Relaxed structures: SnGeSe4

In SnGeSe4, a fraction x of the Ge atoms was replaced by Si. Every composition used one cell of 12 atoms with 2 of these sites, and the atoms and the lattice relaxed.

SnGeSe4 (started in C2/m), relaxed in HSE06+D3(BJ) (VASP):
{"group": "P-1", "cell": {"a": 3.669, "b": 6.363, "c": 6.939, "alpha": 63.14, "beta": 74.71, "gamma": 90.0}, "sites": [["Ge", "1a", 0, 0, 0], ["Se", "2i", 0.1286, 0.8101, 0.7419], ["Se", "2i", 0.3727, 0.7201, 0.255], ["Sn", "1e", 0.5, 0.5, 0]]}

SnGeSe4 (started in C2/m), relaxed in LDA (CP2K):
{"group": "P-1", "cell": {"a": 3.697, "b": 6.405, "c": 6.909, "alpha": 62.84, "beta": 74.49, "gamma": 89.98}, "sites": [["Ge", "1a", 0, 0, 0], ["Se", "2i", 0.1304, 0.8108, 0.7388], ["Se", "2i", 0.3704, 0.718, 0.2595], ["Sn", "1e", 0.5, 0.5, 0]]}

Sn2SiGeSe8 (P-1), relaxed in r2SCAN+D3(BJ) (our DFT code):
{"group": "P-1", "cell": {"a": 7.177, "b": 7.226, "c": 7.371, "alpha": 104.78, "beta": 104.87, "gamma": 118.31}, "sites": [["Ge", "1b", 0, 0, 0.5], ["Se", "2i", 0.0277, 0.2691, 0.8327], ["Se", "2i", 0.028, 0.2699, 0.316], ["Se", "2i", 0.4337, 0.1887, 0.1555], ["Se", "2i", 0.4435, 0.1945, 0.6595], ["Si", "1a", 0, 0, 0], ["Sn", "1e", 0.5, 0.5, 0], ["Sn", "1h", 0.5, 0.5, 0.5]]}

Sn2SiGeSe8 (P-1), relaxed in rVV10 (our DFT code) (doubtful: it relaxed to a cell whose proportions differ from the given one's by over 8%):
{"group": "P-1", "cell": {"a": 7.113, "b": 7.188, "c": 7.574, "alpha": 105.81, "beta": 104.89, "gamma": 116.03}, "sites": [["Ge", "1h", 0.5, 0.5, 0.5], ["Se", "2i", 0.1857, 0.4385, 0.1656], ["Se", "2i", 0.21, 0.47, 0.6601], ["Se", "2i", 0.2828, 0.0283, 0.8454], ["Se", "2i", 0.2919, 0.0382, 0.3133], ["Si", "1a", 0, 0, 0], ["Sn", "1b", 0, 0, 0.5], ["Sn", "1e", 0.5, 0.5, 0]]}

Sn2SiGeSe8 (P-1), relaxed in BEEF-vdW (VASP):
{"group": "P-1", "cell": {"a": 7.504, "b": 7.515, "c": 7.662, "alpha": 60.88, "beta": 75.74, "gamma": 60.05}, "sites": [["Ge", "1d", 0.5, 0, 0], ["Se", "2i", 0.1548, 0.8062, 0.7694], ["Se", "2i", 0.1653, 0.2614, 0.7737], ["Se", "2i", 0.3129, 0.7379, 0.2268], ["Se", "2i", 0.3404, 0.2012, 0.2347], ["Si", "1a", 0, 0, 0], ["Sn", "1c", 0, 0.5, 0], ["Sn", "1e", 0.5, 0.5, 0]]}

Sn2SiGeSe8 (P-1), relaxed in HSE06+D3(BJ) (VASP):
{"group": "P-1", "cell": {"a": 6.929, "b": 6.989, "c": 7.277, "alpha": 105.13, "beta": 105.19, "gamma": 116.79}, "sites": [["Ge", "1b", 0, 0, 0.5], ["Se", "2i", 0.0225, 0.2725, 0.8321], ["Se", "2i", 0.023, 0.2738, 0.3159], ["Se", "2i", 0.4371, 0.1839, 0.155], ["Se", "2i", 0.4469, 0.1893, 0.659], ["Si", "1a", 0, 0, 0], ["Sn", "1e", 0.5, 0.5, 0], ["Sn", "1h", 0.5, 0.5, 0.5]]}

Sn2SiGeSe8 (P-1), relaxed in LDA (CP2K):
{"group": "P-1", "cell": {"a": 6.952, "b": 7.01, "c": 7.328, "alpha": 105.16, "beta": 105.27, "gamma": 116.64}, "sites": [["Ge", "1b", 0, 0, 0.5], ["Se", "2i", 0.0211, 0.273, 0.8326], ["Se", "2i", 0.022, 0.2742, 0.3149], ["Se", "2i", 0.4381, 0.1839, 0.1553], ["Se", "2i", 0.4481, 0.1901, 0.6596], ["Si", "1a", 0, 0, 0], ["Sn", "1e", 0.5, 0.5, 0], ["Sn", "1h", 0.5, 0.5, 0.5]]}

SnSiSe4 (P-1), relaxed in r2SCAN+D3(BJ) (our DFT code):
{"group": "P-1", "cell": {"a": 3.651, "b": 6.366, "c": 7.169, "alpha": 64.14, "beta": 75.26, "gamma": 89.99}, "sites": [["Se", "2i", 0.122, 0.8125, 0.7557], ["Se", "2i", 0.3811, 0.7355, 0.238], ["Si", "1a", 0, 0, 0], ["Sn", "1e", 0.5, 0.5, 0]]}

SnSiSe4 (P-1), relaxed in rVV10 (our DFT code) (doubtful: it relaxed to a cell whose proportions differ from the given one's by over 8%):
{"group": "P-1", "cell": {"a": 3.742, "b": 6.512, "c": 7.137, "alpha": 63.43, "beta": 74.82, "gamma": 89.99}, "sites": [["Se", "2i", 0.1259, 0.8187, 0.7476], ["Se", "2i", 0.3763, 0.7322, 0.2477], ["Si", "1a", 0, 0, 0], ["Sn", "1e", 0.5, 0.5, 0]]}

SnSiSe4 (P-1), relaxed in BEEF-vdW (VASP):
{"group": "P-1", "cell": {"a": 3.709, "b": 6.472, "c": 7.623, "alpha": 65.31, "beta": 75.97, "gamma": 89.99}, "sites": [["Se", "2i", 0.1147, 0.8078, 0.7697], ["Se", "2i", 0.3888, 0.7438, 0.2234], ["Si", "1a", 0, 0, 0], ["Sn", "1e", 0.5, 0.5, 0]]}

SnSiSe4 (P-1), relaxed in HSE06+D3(BJ) (VASP):
{"group": "P-1", "cell": {"a": 3.603, "b": 6.288, "c": 6.922, "alpha": 63.56, "beta": 74.94, "gamma": 90.0}, "sites": [["Se", "2i", 0.1261, 0.8174, 0.7473], ["Se", "2i", 0.3769, 0.7321, 0.2464], ["Si", "1a", 0, 0, 0], ["Sn", "1e", 0.5, 0.5, 0]]}
